Relaxed structures: MoN

In MoN, every Mo atom was replaced by Cr or W. Each began in the structure of MoN, and the atoms and the lattice relaxed within its symmetry.

MoN (P63mc), relaxed in optB86b-vdW (VASP):
{"group": "P6_3mc", "cell": {"a": 5.723, "c": 5.656}, "sites": [["Mo", "2a", 0, 0, 0.4954], ["Mo", "6c", 0.023, 0.5115, 0.0018], ["N", "2b", "1/3", "2/3", 0.7295], ["N", "6c", 0.1666, 0.3332, 0.2574]]}

CrN (P63mc), unstable to distortion according to a learned potential, relaxed in PBEsol (our DFT code):
{"group": "P6_3mc", "cell": {"a": 5.354, "c": 5.077}, "sites": [["Cr", "2a", 0, 0, 0.4924], ["Cr", "6c", 0.0241, 0.512, 0.0035], ["N", "2b", "1/3", "2/3", 0.7364], ["N", "6c", 0.1666, 0.3331, 0.2544]]}

CrN (P63mc), unstable to distortion according to a learned potential, relaxed in r2SCAN (our DFT code):
{"group": "P6_3mc", "cell": {"a": 5.422, "c": 5.063}, "sites": [["Cr", "2a", 0, 0, 0.4921], ["Cr", "6c", 0.0318, 0.5159, 0.0042], ["N", "2b", "1/3", "2/3", 0.7336], ["N", "6c", 0.1663, 0.3326, 0.2547]]}

WN (P63mc), relaxed in optB86b-vdW (VASP):
{"group": "P6_3mc", "cell": {"a": 5.706, "c": 5.779}, "sites": [["N", "2b", "1/3", "2/3", 0.7276], ["N", "6c", 0.167, 0.3341, 0.2583], ["W", "2a", 0, 0, 0.4986], ["W", "6c", 0.0176, 0.5088, 0.0004]]}

WN (P63mc), relaxed in OFR2 (VASP):
{"group": "P6_3mc", "cell": {"a": 5.701, "c": 5.758}, "sites": [["N", "2b", "1/3", "2/3", 0.7241], ["N", "6c", 0.1671, 0.3341, 0.2595], ["W", "2a", 0, 0, 0.4985], ["W", "6c", 0.0213, 0.5106, 0.0005]]}

WN (P63mc), relaxed in HSE06 (our DFT code):
{"group": "P6_3mc", "cell": {"a": 5.688, "c": 5.704}, "sites": [["N", "2b", "1/3", "2/3", 0.7242], ["N", "6c", 0.1668, 0.3335, 0.259], ["W", "2a", 0, 0, 0.4987], ["W", "6c", 0.0247, 0.5124, 0.0008]]}

CrN (P63mc), held on the lattice of MoN, spin-polarized, relaxed in PBEsol (our DFT code) (doubtful):
{"group": "P6_3mc", "cell": {"a": 5.684, "c": 5.62}, "sites": [["Cr", "2a", 0, 0, 0.4804], ["Cr", "6c", 0.0448, 0.5224, 0.02], ["N", "2b", "1/3", "2/3", 0.7745], ["N", "6c", 0.1641, 0.3282, 0.2292]]}

CrN (P63mc), held on the lattice of MoN, spin-polarized, relaxed in r2SCAN (our DFT code) (doubtful):
{"group": "P6_3mc", "cell": {"a": 5.738, "c": 5.637}, "sites": [["Cr", "2a", 0, 0, 0.0259], ["Cr", "6c", 0, 0.5, 0.5261], ["N", "2b", "1/3", "2/3", 0.7247], ["N", "6c", 0.1666, 0.3333, 0.2246]]}
